Crystal record: Lu2TaAsO8 (Cm)

This crystal was derived from La2TaSbO8 (Cm; itself made from LaTaO4 by substitution) by replacing Sb by As, then replacing La by Lu.

How was it computed?
Structure relaxed by PBEsol in the program VASP. Also run on that structure: the hybrid PBE0@PBE (GPAW). Relaxed separately: the machine-learned potential MACE-MPA-0.

Computing times, on virtual CPUs of a shared server
Method | k-points | One run
PBEsol (VASP) | 7×7×5 | not given
PBE0@PBE (GPAW) | 4×4×3 | 11 min on 8 CPUs
MACE-MPA-0 | n/a | under 1 s on 1 CPU
One run is the wall time to compute the 12-atom cell from scratch, at fixed geometry with those k-points, plus any analysis of its bands, orbitals and charges, which differs between methods.

A machine-learned potential finds that this structure, once disturbed, distorts and gains at least 17 meV per atom.

Where are the atoms?
The crystal is monoclinic (Cm). Its primitive cell in extended XYZ format, in Å:
12
Lattice="6.5808 3.7633 -0.0375 7.579 0.171 -0.0375 0.2852 0.0792 -5.2014" pbc="T T T"
O 1.627 0.452 -4.05
O 12.797 3.556 -1.509
O 7.257 2.016 -0.29
O 6.722 1.868 -2.932
O 4.388 1.219 -2.372
O 10.261 2.851 -4.69
O 5.065 1.407 -5.045
O 9.298 2.583 -2.03
As 5.876 1.633 -1.273
Lu 2.822 0.784 -0.776
Lu 12.106 3.364 -3.66
Ta 8.489 2.359 -3.724

What does the calculation predict?
Property | Method and value
Band gap (eV) | PBEsol gives 2.78, PBE0@PBE gives 5.37
Formation energy (eV/atom) | PBEsol gives −2.727, MACE-MPA-0 gives −2.853
Volume per atom (Å³) | PBEsol gives 11.87, MACE-MPA-0 gives 12.12
Bulk modulus (GPa) | MACE-MPA-0 gives 156
Harmonic-mean electron mass (m_e) | PBEsol gives 1.596

In PBEsol the gap is indirect; the valence edge is mainly O p; the conduction edge is mainly O p and As s.

What is known of its stability?
At 0 K, MACE-MPA-0 finds no imaginary vibration in a supercell of 24 atoms.